Orthorhombic Hf2Ag from first principles

Hf2Ag was built from Zr2Ag (I4/mmm) by replacing Zr by Hf, then rearranging the Hf and Ag atoms into a pattern of space group Cmmm.

PBEsol: plane-wave DFT (VASP), gave the structure
PET-OMat-S: machine-learned potential, relaxed for itself

Computing times, on virtual CPUs of a shared server
Method | k-points | One run
PBEsol (VASP) | 8×8×8 | 4 min on 2 CPUs
PET-OMat-S | n/a | under 1 s on 1 CPU
One run is the wall time to compute the 6-atom cell from scratch, at fixed geometry with those k-points, plus any analysis of its bands, orbitals and charges, which differs between methods.

The density of states is a broadened average over interpolated bands, and can be 20% or more from the value at the Fermi level itself.

The crystal is orthorhombic (Cmmm). Its primitive cell in JSON:
{"lattice_angstrom": [[2.995, 2.995, 0.0], [3.0333, -3.0333, 0.0], [1.4975, 1.4975, -6.4369]], "species": ["Hf", "Hf", "Hf", "Hf", "Ag", "Ag"], "fractional": [[0.1646, 0.5, 0.6709], [0.6646, 0.0, 0.6709], [0.333, 0.0, 0.334], [0.9961, 0.0, 0.0077], [0.8371, 0.5, 0.3258], [0.492, 0.5, 0.0159]]}

Property | Method and value
Formation energy (eV/atom) | PBEsol gives 0.080, PET-OMat-S gives 0.102
Volume per atom (Å³) | PBEsol gives 19.49, PET-OMat-S gives 20.35
Bulk modulus (GPa) | PET-OMat-S gives 99
Density of states within 0.4 eV of E_F (states/eV per atom) | PBEsol gives 1.16

It has no band gap in PBEsol, and the states at the Fermi level are mainly Hf d.

At 0 K, PET-OMat-S finds no imaginary vibration in a supercell of 48 atoms. In PBEsol another ordering, of space group Fmmm, lies 218 meV/atom lower.